Relaxed structures: CrRh4NiAl2

In CrRh4NiAl2, every Ni atom was replaced by Co, Cu or Ru. Each began in the structure of CrRh4NiAl2, and the atoms and the lattice relaxed within its symmetry.

CrRh4NiAl2 (P4/mmm), spin-polarized, relaxed in BEEF-vdW (VASP):
{"group": "P4/mmm", "cell": {"a": 4.241, "c": 6.036}, "sites": [["Al", "1b", 0, 0, 0.5], ["Al", "1c", 0.5, 0.5, 0], ["Cr", "1a", 0, 0, 0], ["Ni", "1d", 0.5, 0.5, 0.5], ["Rh", "4i", 0, 0.5, 0.2498]]}

CrRh4CoAl2 (P4/mmm), spin-polarized, relaxed in LDA (Quantum ESPRESSO):
{"group": "P4/mmm", "cell": {"a": 4.153, "c": 5.889}, "sites": [["Al", "1b", 0, 0, 0.5], ["Al", "1c", 0.5, 0.5, 0], ["Co", "1d", 0.5, 0.5, 0.5], ["Cr", "1a", 0, 0, 0], ["Rh", "4i", 0, 0.5, 0.2511]]}

CrRh4CoAl2 (P4/mmm), spin-polarized, relaxed in r2SCAN (VASP):
{"group": "P4/mmm", "cell": {"a": 4.205, "c": 5.98}, "sites": [["Al", "1b", 0, 0, 0.5], ["Al", "1c", 0.5, 0.5, 0], ["Co", "1d", 0.5, 0.5, 0.5], ["Cr", "1a", 0, 0, 0], ["Rh", "4i", 0, 0.5, 0.2487]]}

CrRh4CuAl2 (P4/mmm), spin-polarized, relaxed in LDA (Quantum ESPRESSO):
{"group": "P4/mmm", "cell": {"a": 4.128, "c": 5.952}, "sites": [["Al", "1b", 0, 0, 0.5], ["Al", "1c", 0.5, 0.5, 0], ["Cr", "1a", 0, 0, 0], ["Cu", "1d", 0.5, 0.5, 0.5], ["Rh", "4i", 0, 0.5, 0.2477]]}

CrRh4CuAl2 (P4/mmm), spin-polarized, relaxed in r2SCAN (VASP):
{"group": "P4/mmm", "cell": {"a": 4.198, "c": 5.989}, "sites": [["Al", "1b", 0, 0, 0.5], ["Al", "1c", 0.5, 0.5, 0], ["Cr", "1a", 0, 0, 0], ["Cu", "1d", 0.5, 0.5, 0.5], ["Rh", "4i", 0, 0.5, 0.2489]]}

CrRh4RuAl2 (P4/mmm), spin-polarized, relaxed in BEEF-vdW (VASP):
{"group": "P4/mmm", "cell": {"a": 3.923, "c": 7.264}, "sites": [["Al", "1b", 0, 0, 0.5], ["Al", "1c", 0.5, 0.5, 0], ["Cr", "1a", 0, 0, 0], ["Rh", "4i", 0, 0.5, 0.2433], ["Ru", "1d", 0.5, 0.5, 0.5]]}

CrRh4RuAl2 (P4/mmm), spin-polarized, relaxed in LDA (Quantum ESPRESSO):
{"group": "P4/mmm", "cell": {"a": 3.828, "c": 7.116}, "sites": [["Al", "1b", 0, 0, 0.5], ["Al", "1c", 0.5, 0.5, 0], ["Cr", "1a", 0, 0, 0], ["Rh", "4i", 0, 0.5, 0.242], ["Ru", "1d", 0.5, 0.5, 0.5]]}

CrRh4RuAl2 (P4/mmm), spin-polarized, relaxed in r2SCAN (VASP):
{"group": "P4/mmm", "cell": {"a": 3.893, "c": 7.179}, "sites": [["Al", "1b", 0, 0, 0.5], ["Al", "1c", 0.5, 0.5, 0], ["Cr", "1a", 0, 0, 0], ["Rh", "4i", 0, 0.5, 0.2449], ["Ru", "1d", 0.5, 0.5, 0.5]]}
